Relaxed structures: ZrPd14Bi

One point defect at a time was put into ZrPd14Bi: Pd vacancy (site 2 of 5); Bi-on-Pd antisite (site 2 of 5); Pd vacancy (site 5 of 5). The perfect cell has 32 atoms. Its lattice was held, and the atoms relaxed.

ZrPd14Bi (P4/mmm), relaxed in r2SCAN:
{"group": "P4/mmm", "cell": {"a": 5.667, "c": 7.85}, "sites": [["Bi", "1c", 0.5, 0.5, 0], ["Pd", "1b", 0, 0, 0.5], ["Pd", "1d", 0.5, 0.5, 0.5], ["Pd", "2e", 0, 0.5, 0.5], ["Pd", "2f", 0, 0.5, 0], ["Pd", "8r", 0.2462, 0.2462, 0.2528], ["Zr", "1a", 0, 0, 0]]}

ZrPd14Bi (P4/mmm), relaxed in PBEsol:
{"group": "P4/mmm", "cell": {"a": 5.606, "c": 7.826}, "sites": [["Bi", "1c", 0.5, 0.5, 0], ["Pd", "1b", 0, 0, 0.5], ["Pd", "1d", 0.5, 0.5, 0.5], ["Pd", "2e", 0, 0.5, 0.5], ["Pd", "2f", 0, 0.5, 0], ["Pd", "8r", 0.2466, 0.2466, 0.2539], ["Zr", "1a", 0, 0, 0]]}

A neutral Pd vacancy (site 2 of 5) in ZrPd14Bi (P4/mmm), 32-atom cell, relaxed in r2SCAN:
{"group": "I4/mmm", "cell": {"a": 8.014, "c": 15.7}, "sites": [["Bi", "4e", 0, 0, 0.2523], ["Pd", "2a", 0, 0, 0], ["Pd", "4c", 0, 0.5, 0], ["Pd", "8f", 0.25, 0.25, 0.25], ["Pd", "8h", 0.2484, 0.2484, 0], ["Pd", "16n", 0, 0.2525, 0.3786], ["Pd", "16n", 0, 0.254, 0.1241], ["Zr", "4d", 0, 0.5, 0.25]]}

A neutral Pd vacancy (site 2 of 5) in ZrPd14Bi (P4/mmm), 32-atom cell, relaxed in PBEsol:
{"group": "I4/mmm", "cell": {"a": 7.928, "c": 15.651}, "sites": [["Bi", "4e", 0, 0, 0.2521], ["Pd", "2a", 0, 0, 0], ["Pd", "4c", 0, 0.5, 0], ["Pd", "8f", 0.25, 0.25, 0.25], ["Pd", "8h", 0.2485, 0.2485, 0], ["Pd", "16n", 0, 0.252, 0.3791], ["Pd", "16n", 0, 0.2536, 0.1235], ["Zr", "4d", 0, 0.5, 0.25]]}

A neutral Bi-on-Pd antisite (site 2 of 5) in ZrPd14Bi (P4/mmm), 32-atom cell, relaxed in r2SCAN:
{"group": "I4/mmm", "cell": {"a": 8.014, "c": 15.7}, "sites": [["Bi", "2b", 0, 0, 0.5], ["Bi", "4e", 0, 0, 0.247], ["Pd", "2a", 0, 0, 0], ["Pd", "4c", 0, 0.5, 0], ["Pd", "8f", 0.25, 0.25, 0.25], ["Pd", "8h", 0.2493, 0.2493, 0], ["Pd", "16n", 0, 0.2527, 0.123], ["Pd", "16n", 0, 0.2578, 0.374], ["Zr", "4d", 0, 0.5, 0.25]]}

A neutral Bi-on-Pd antisite (site 2 of 5) in ZrPd14Bi (P4/mmm), 32-atom cell, relaxed in PBEsol:
{"group": "I4/mmm", "cell": {"a": 7.928, "c": 15.651}, "sites": [["Bi", "2b", 0, 0, 0.5], ["Bi", "4e", 0, 0, 0.2481], ["Pd", "2a", 0, 0, 0], ["Pd", "4c", 0, 0.5, 0], ["Pd", "8f", 0.25, 0.25, 0.25], ["Pd", "8h", 0.2482, 0.2482, 0], ["Pd", "16n", 0, 0.252, 0.1228], ["Pd", "16n", 0, 0.2579, 0.3746], ["Zr", "4d", 0, 0.5, 0.25]]}

A neutral Pd vacancy (site 5 of 5) in ZrPd14Bi (P4/mmm), 32-atom cell, relaxed in r2SCAN:
31
Lattice="-5.6666 5.6666 0 -5.6666 -5.6666 0 5.6666 0 7.8501" pbc="T T T"
Zr -5.661 -5.661 0.013
Pd -5.653 -2.856 0.004
Pd -8.522 0.014 0.004
Pd -2.823 -0.017 0.011
Pd -5.683 2.843 0.011
Bi -2.834 2.832 0.003
Bi -2.872 -2.872 0.079
Pd -7.065 -1.399 1.971
Pd -4.274 -1.41 1.989
Pd -1.392 -1.392 2.014
Pd -7.076 1.392 1.989
Pd -4.27 1.397 1.971
Pd -1.332 1.387 1.976
Pd -4.279 4.334 1.976
Pd -2.859 -5.645 3.897
Pd -5.645 -2.859 3.897
Pd -2.86 -2.86 3.898
Pd -5.677 -0.01 3.92
Pd -2.833 0.01 3.919
Pd 0.028 0.028 3.907
Pd -5.656 2.833 3.919
Pd -2.821 2.846 3.914
Pd -1.391 -1.391 5.847
Pd -1.4 -4.273 5.862
Pd -4.273 -1.4 5.862
Pd 1.401 -1.398 5.872
Pd -4.273 1.393 5.869
Pd -1.398 1.401 5.872
Pd 1.396 1.396 5.866
Pd -1.4 4.266 5.885
Zr 0.005 0.005 7.841

A neutral Pd vacancy (site 5 of 5) in ZrPd14Bi (P4/mmm), 32-atom cell, relaxed in PBEsol:
31
Lattice="-5.606 5.606 0 -5.606 -5.606 0 5.606 0 7.8257" pbc="T T T"
Zr -5.594 -5.594 0.023
Pd -2.791 -0.022 0.011
Pd -5.628 2.815 0.011
Bi -2.807 2.799 0.002
Bi -2.849 -2.849 0.089
Pd -6.991 -1.385 1.977
Pd -4.228 -1.397 1.992
Pd -1.378 -1.378 2.015
Pd -7.003 1.378 1.992
Pd -4.221 1.385 1.973
Pd -1.324 1.38 1.979
Pd -4.226 4.282 1.979
Pd -2.826 -5.586 3.887
Pd -5.586 -2.826 3.887
Pd -2.829 -2.829 3.886
Pd -5.615 -0.009 3.909
Pd -2.803 0.011 3.905
Pd 0.03 0.03 3.892
Pd -5.595 2.803 3.905
Pd -2.791 2.815 3.903
Pd -1.387 -4.227 5.835
Pd -4.227 -1.387 5.835
Pd -1.379 -1.379 5.811
Pd 1.389 -1.384 5.844
Pd -4.224 1.382 5.844
Pd -1.384 1.389 5.844
Pd 1.384 1.384 5.84
Pd -1.388 4.218 5.861
Pd 0.002 -2.815 7.823
Pd -2.815 0.002 7.823
Zr 0.006 0.006 7.818
